Crystal record: La2CoSiO6 (P4/mmm)

La2CoSiO6 was built from La2NiTiO6 (P4/mmm; itself made from LaFeO3 by substitution) by replacing Ni by Co, then replacing Ti by Si.

Structure relaxed by PBEsol in the program VASP. Relaxed separately: the machine-learned potential PET-OMat-S.

Computing times, on virtual CPUs of a shared server
Method | k-points | One run
PBEsol (VASP) | 8×8×4 | 2.6 min on 4 CPUs
PET-OMat-S | n/a | under 1 s on 1 CPU
One run is the wall time to compute the 10-atom cell from scratch, at fixed geometry with those k-points, plus any analysis of its bands, orbitals and charges, which differs between methods.

A machine-learned potential finds that this structure, once disturbed, distorts and gains at least 83 meV per atom. The density of states is a broadened average over interpolated bands, and can be 20% or more from the value at the Fermi level itself. In a related crystal, the spin moment per atom still moved on a denser k-mesh. PBEsol often misses the gap of magnetic compounds like this one. Bulk La2CoSiO6 was computed with parallel spins. At its relaxed geometry under PBEsol, one antiparallel start ends about 105 meV per magnetic atom higher, and no other order was tried.

The crystal is tetragonal (P4/mmm). Its primitive cell in fractional coordinates:
a, b, c = 3.741, 3.741, 7.664 Å; α, β, γ = 90°, 90°, 90°
O 0.5 0 0
O 0 0.5 0
O 0.5 0.5 0.7765
O 0.5 0 0.5
O 0 0.5 0.5
O 0.5 0.5 0.2235
Si 0.5 0.5 0
Co 0.5 0.5 0.5
La 0 0 0.7348
La 0 0 0.2652

Formation energy (eV/atom): PBEsol gives −2.787
Spin moment per atom (μB): PBEsol gives 0.15
Volume per atom (Å³): PBEsol gives 10.73, PET-OMat-S gives 11.20
Bulk modulus (GPa): PET-OMat-S gives 154
Density of states at E_F (states/eV per atom): PBEsol gives 0.24

It has no band gap in PBEsol, and the states at the Fermi level are mainly Co d.

At 0 K, PET-OMat-S finds it unstable, with imaginary vibration at the zone centre (down to 52i cm⁻¹).